HfNF (Pmn21)

The starting structure is that of IrO2 (P4_2/mnm), with Ir replaced by Hf and O replaced by equal parts of N and F in one ordered arrangement.

Method
PBE: plane-wave DFT (GPAW), gave the structure
HSEsol: hybrid DFT (VASP), at the PBE geometry
SevenNet-0: machine-learned potential, relaxed for itself
GLLB-SC: DFT with a model potential (GPAW), at the PBE geometry

Computing times, on virtual CPUs of a shared server
Method | k-points | One run
PBE (GPAW) | 8×6×6 | 2.8 min on 2 CPUs
GLLB-SC (GPAW) | 8×6×6 | 3 min on 2 CPUs
HSEsol (VASP) | 5×3×3 | not given
SevenNet-0 | n/a | under 1 s on 1 CPU
One run is the wall time to compute the 6-atom cell from scratch, at fixed geometry with those k-points, plus any analysis of its bands, orbitals and charges, which differs between methods.

Structure
The crystal is orthorhombic (Pmn21). Its primitive cell in POSCAR format:
HfNF
1.0
3.3268 0 0
0 4.9783 0
0 0 5.0718
N F Hf
2 2 2
Direct
0 0.4643 0.6783
0.5 0.5357 0.1783
0 0.0386 0.3125
0.5 0.9614 0.8125
0.5 0.3059 0.5093
0 0.6941 0.0093

Hf has 3 F at 2.30 to 2.35 and 3 N at 2.03 Å.

Properties
Property | Method and value
Band gap (eV) | PBE gives 2.75, HSEsol gives 3.80, GLLB-SC gives 4.81
Formation energy (eV/atom) | PBE gives −2.380, SevenNet-0 gives −2.498
Volume per atom (Å³) | PBE gives 14.00, SevenNet-0 gives 13.86
Bulk modulus (GPa) | PBE gives 127, SevenNet-0 gives 137
Harmonic-mean electron mass (m_e) | PBE gives 0.882
Harmonic-mean hole mass (m_e) | PBE gives 0.89, GLLB-SC gives 1.15
Shear modulus (GPa) | PBE gives 57, SevenNet-0 gives 51
Debye temperature from elasticity (K) | PBE gives 360, SevenNet-0 gives 342
Highest TO phonon at Γ (cm⁻¹) | PBE gives 860, SevenNet-0 gives 812

In PBE the gap is direct; the valence edge is mainly N p.

Stability
At 0 K, PBE finds no imaginary vibration at the zone centre.